Crystal record: Na2Li2ZrSO3 (Cm)

Na2Li2ZrSO3 was derived from Na2Li2ZrO4 (C2/m) by replacing 25% of the O by S in an ordered pattern.

How was it computed?
We optimised the atoms and lattice with plane-wave HSE06 in VASP, keeping the symmetry. For comparison we relaxed it with r2SCAN (VASP), the machine-learned potential MACE-MPA-0+D3(BJ) and PBEsol (VASP).

Computing times, on virtual CPUs of a shared Intel Xeon server
Method | k-points | One run
HSE06 (VASP) | 4×4×4 | 8.8 min on 16 CPUs
PBEsol (VASP) | 8×8×8 | 3.7 min on 2 CPUs
r2SCAN (VASP) | 8×8×8 | 3.8 min on 6 CPUs
TASK (VASP) | 8×8×8 | 6.8 min on 2 CPUs
MACE-MPA-0+D3(BJ) | n/a | under 1 s on 1 CPU
One run is the wall time to compute the 9-atom cell from scratch, at fixed geometry with those k-points, plus any analysis of its bands, orbitals and charges, which differs between methods. Semilocal runs correct the energies, forces and stresses of HSE06 (VASP) for a coarse k-mesh, and a single run's time leaves them out.

The cell's proportions changed by 27% as it relaxed. The formation energy's elemental references include the S8 molecule. The HSE06 k-mesh is coarse, which can put its gap about 0.1 eV off.

Where are the atoms?
The crystal is monoclinic (Cm). Its primitive cell in fractional coordinates:
a, b, c = 3.319, 5.88, 6.728 Å; α, β, γ = 92.43°, 104.28°, 106.39°
Li 0.6638 0.9867 0.3409
Li 0.34 0.0636 0.6165
S 0.6983 0.7745 0.6221
O 0.2313 0.1578 0.3048
O 0.5608 0.213 0.9086
O 0.4409 0.7993 0.0826
Na 0.8968 0.4976 0.2959
Na 0.1593 0.4995 0.8191
Zr 0.0087 0.008 0.0094

Zr has 5 O at 2.01 to 2.17 Å.

What does the calculation predict?
Property | Method and value
Band gap (eV) | HSE06 gives 3.08, r2SCAN gives 2.22, PBEsol gives 1.82
Formation energy (eV/atom) | HSE06 gives −2.162, r2SCAN gives −2.296, MACE-MPA-0+D3(BJ) gives −2.197, PBEsol gives −2.106
Volume per atom (Å³) | HSE06 gives 13.46, r2SCAN gives 13.37, MACE-MPA-0+D3(BJ) gives 13.11, PBEsol gives 13.34
Bulk modulus (GPa) | MACE-MPA-0+D3(BJ) gives 56

In HSE06 the valence edge is mainly S p.

What is known of its stability?
At 0 K, MACE-MPA-0+D3(BJ) finds no imaginary vibration in a supercell of 18 atoms.